Relaxed structures: RbMgH2F

In RbMgH2F, a fraction x of the F atoms was replaced by Cl. Every composition used one cell of 10 atoms with 2 of these sites, and the atoms and the lattice relaxed.

RbMgH2F (P4/mmm), relaxed in PBEsol+D3(BJ)-ATM (our DFT code):
{"group": "P4/mmm", "cell": {"a": 4.003, "c": 4.059}, "sites": [["F", "1c", 0.5, 0.5, 0], ["H", "2e", 0, 0.5, 0.5], ["Mg", "1d", 0.5, 0.5, 0.5], ["Rb", "1a", 0, 0, 0]]}

RbMgH2F (P4/mmm), relaxed in vdW-DF2 (VASP):
{"group": "P4/mmm", "cell": {"a": 4.116, "c": 4.196}, "sites": [["F", "1c", 0.5, 0.5, 0], ["H", "2e", 0, 0.5, 0.5], ["Mg", "1d", 0.5, 0.5, 0.5], ["Rb", "1a", 0, 0, 0]]}

RbMgH2F (P4/mmm), relaxed in r2SCAN+D4 (our DFT code):
{"group": "P4/mmm", "cell": {"a": 4.065, "c": 4.086}, "sites": [["F", "1c", 0.5, 0.5, 0], ["H", "2e", 0, 0.5, 0.5], ["Mg", "1d", 0.5, 0.5, 0.5], ["Rb", "1a", 0, 0, 0]]}

RbMgH2F (P4/mmm), relaxed in LDA (CP2K):
{"group": "P4/mmm", "cell": {"a": 3.94, "c": 4.094}, "sites": [["F", "1c", 0.5, 0.5, 0], ["H", "2e", 0, 0.5, 0.5], ["Mg", "1d", 0.5, 0.5, 0.5], ["Rb", "1a", 0, 0, 0]]}

Rb2Mg2H4ClF (I4/mmm), relaxed in PBEsol (VASP):
{"group": "I4/mmm", "cell": {"a": 5.93, "c": 8.981}, "sites": [["Cl", "2a", 0, 0, 0], ["F", "2b", 0, 0, 0.5], ["H", "8f", 0.25, 0.25, 0.25], ["Mg", "4e", 0, 0, 0.2731], ["Rb", "4c", 0, 0.5, 0]]}

Rb2Mg2H4ClF (I4/mmm), relaxed in PBEsol+D3(BJ)-ATM (our DFT code):
{"group": "I4/mmm", "cell": {"a": 5.856, "c": 8.911}, "sites": [["Cl", "2a", 0, 0, 0], ["F", "2b", 0, 0, 0.5], ["H", "8f", 0.25, 0.25, 0.25], ["Mg", "4e", 0, 0, 0.273], ["Rb", "4c", 0, 0.5, 0]]}

Rb2Mg2H4ClF (I4/mmm), relaxed in vdW-DF2 (VASP):
{"group": "I4/mmm", "cell": {"a": 6.033, "c": 9.229}, "sites": [["Cl", "2a", 0, 0, 0], ["F", "2b", 0, 0, 0.5], ["H", "8f", 0.25, 0.25, 0.25], ["Mg", "4e", 0, 0, 0.272], ["Rb", "4c", 0, 0.5, 0]]}

Rb2Mg2H4ClF (I4/mmm), relaxed in r2SCAN+D4 (our DFT code):
{"group": "I4/mmm", "cell": {"a": 5.957, "c": 8.995}, "sites": [["Cl", "2a", 0, 0, 0], ["F", "2b", 0, 0, 0.5], ["H", "8f", 0.25, 0.25, 0.25], ["Mg", "4e", 0, 0, 0.2731], ["Rb", "4c", 0, 0.5, 0]]}

Rb2Mg2H4ClF (I4/mmm), relaxed in HSE06 (VASP):
{"group": "I4/mmm", "cell": {"a": 5.984, "c": 9.024}, "sites": [["Cl", "2a", 0, 0, 0], ["F", "2b", 0, 0, 0.5], ["H", "8f", 0.25, 0.25, 0.25], ["Mg", "4e", 0, 0, 0.2732], ["Rb", "4c", 0, 0.5, 0]]}

Rb2Mg2H4ClF (I4/mmm), relaxed in LDA (CP2K):
{"group": "I4/mmm", "cell": {"a": 5.782, "c": 8.988}, "sites": [["Cl", "2a", 0, 0, 0], ["F", "2b", 0, 0, 0.5], ["H", "8f", 0.25, 0.25, 0.25], ["Mg", "4e", 0, 0, 0.2728], ["Rb", "4c", 0, 0.5, 0]]}

RbMgH2Cl (P4/mmm), relaxed in r2SCAN (our DFT code):
{"group": "P4/mmm", "cell": {"a": 4.313, "c": 5.02}, "sites": [["Cl", "1c", 0.5, 0.5, 0], ["H", "2e", 0, 0.5, 0.5], ["Mg", "1d", 0.5, 0.5, 0.5], ["Rb", "1a", 0, 0, 0]]}

RbMgH2Cl (P4/mmm), relaxed in PBEsol (VASP):
{"group": "P4/mmm", "cell": {"a": 4.278, "c": 4.99}, "sites": [["Cl", "1c", 0.5, 0.5, 0], ["H", "2e", 0, 0.5, 0.5], ["Mg", "1d", 0.5, 0.5, 0.5], ["Rb", "1a", 0, 0, 0]]}

RbMgH2Cl (P4/mmm), relaxed in PBEsol+D3(BJ)-ATM (our DFT code):
{"group": "P4/mmm", "cell": {"a": 4.229, "c": 4.931}, "sites": [["Cl", "1c", 0.5, 0.5, 0], ["H", "2e", 0, 0.5, 0.5], ["Mg", "1d", 0.5, 0.5, 0.5], ["Rb", "1a", 0, 0, 0]]}

RbMgH2Cl (P4/mmm), relaxed in vdW-DF2 (VASP):
{"group": "P4/mmm", "cell": {"a": 4.352, "c": 5.143}, "sites": [["Cl", "1c", 0.5, 0.5, 0], ["H", "2e", 0, 0.5, 0.5], ["Mg", "1d", 0.5, 0.5, 0.5], ["Rb", "1a", 0, 0, 0]]}

RbMgH2Cl (P4/mmm), relaxed in HSE06 (VASP):
{"group": "P4/mmm", "cell": {"a": 4.315, "c": 5.032}, "sites": [["Cl", "1c", 0.5, 0.5, 0], ["H", "2e", 0, 0.5, 0.5], ["Mg", "1d", 0.5, 0.5, 0.5], ["Rb", "1a", 0, 0, 0]]}

RbMgH2Cl (P4/mmm), relaxed in LDA (CP2K):
{"group": "P4/mmm", "cell": {"a": 4.182, "c": 4.985}, "sites": [["Cl", "1c", 0.5, 0.5, 0], ["H", "2e", 0, 0.5, 0.5], ["Mg", "1d", 0.5, 0.5, 0.5], ["Rb", "1a", 0, 0, 0]]}
